Tm4MnS7 (Cm)

The starting structure is Materials Project mp-1216628.

Method
VASP relaxed the atoms and the lattice in PBE, with PBE PAW potentials (S, Mn_pv, Tm_3), a 520 eV cutoff, Gaussian smearing of 0.05 eV and 4×3×2 k-points along the computed cell's own vectors. The spins are collinear and spin–orbit coupling is left out, so no moment has an orbital part. An atom's moment is the part within a sphere round it, so the atoms' moments needn't add up to the cell's. In a test, such moments on V to Ni lay typically 0.2 to 0.4 μB from measured ordered moments. In a test, a search of spin orders like the one below ended with antiparallel spins for three in four known antiferromagnets, and with parallel ones for seven in eight ferromagnets.

Computing times, on virtual CPUs of a shared Intel Xeon server
Method | k-points | Work | Runs | Total CPU time
PBE (VASP) | 4×3×2 | 1 cell of 24 atoms, relaxed | 8 | 19 h
A total includes any relaxation, mostly from another method's geometry, and further runs for band edges, spin states, other properties or references, whose cells and meshes can differ.

The 4f electrons of Tm are frozen in the core, as in Tm³⁺, so no computed moment includes theirs. By Hund's rules the free ion has 7 μB, from spin and orbit together, and a crystal's field can lower that. The PBE formation energy is against the pure elements, each relaxed by the same method. It includes the fitted corrections of Wang et al. (2021) that the Materials Project uses: −0.503 eV for each S. In a test on known compounds, such values lay typically 0.05 eV per atom from measured enthalpies, and over 0.18 in one case of ten. It doesn't show whether the crystal is stable against other compounds.

Structure
The crystal is monoclinic (Cm). Its 24-atom cell in extended XYZ format, in Å:
24
Lattice="6.2005 -1.8761 -0.0069 0 7.5043 0 -2.8933 0 10.9726" pbc="T T T"
S 1.978 1.876 3.94
S 1.44 0 7.095
S 1.457 0 10.407
S 1.831 1.876 0.56
S -1.803 0 8.513
S 5.109 1.876 2.353
S 4.686 0 5.521
S 1.978 5.628 3.94
S 1.44 3.752 7.095
S 1.457 3.752 10.407
S 1.831 5.628 0.56
S -1.803 3.752 8.513
S 5.109 5.628 2.353
S 4.686 3.752 5.521
Mn 3.106 1.876 6.341
Mn 3.106 5.628 6.341
Tm 0.097 1.876 8.729
Tm 3.222 0 2.166
Tm 3.318 1.876 10.904
Tm 0.157 0 4.745
Tm 0.097 5.628 8.729
Tm 3.222 3.752 2.166
Tm 3.318 5.628 10.904
Tm 0.157 3.752 4.745

Spin moments in μB, without the 4f electrons of Tm, in the same order of atoms:
PBE: 0.02 0.00 0.00 0.00 −0.02 0.00 0.00 −0.02 0.00 0.00 0.00 0.02 0.00 0.00 4.27 −4.27 −0.03 0.00 0.01 0.04 0.03 0.00 −0.01 −0.04

Results
Property | Method and value
Net spin moment of the 24-atom cell, without the 4f electrons of Tm | PBE gives 0.00 μB
Formation energy | PBE gives −2.076 eV/atom
Volume | PBE gives 21.27 Å³ per atom

In PBE the state given has antiparallel spins that cancel, and a gap at the computed k-points. Its spins started with sizes of 5 μB on Mn. The cell was doubled to hold this order. The crystal was first relaxed from a start with parallel spins, and two other patterns of signs were then tried at that geometry. The lower lay 22 meV per atom of Mn below the first state, so it was relaxed in its turn and is the one given. The first had parallel spins, with a net moment of 10.00 μB for this cell. An order that wasn't tried may lie lower. The relaxation kept the symmetry of the atoms and their starting spins. Any distortions of under 0.02 Å were then averaged out.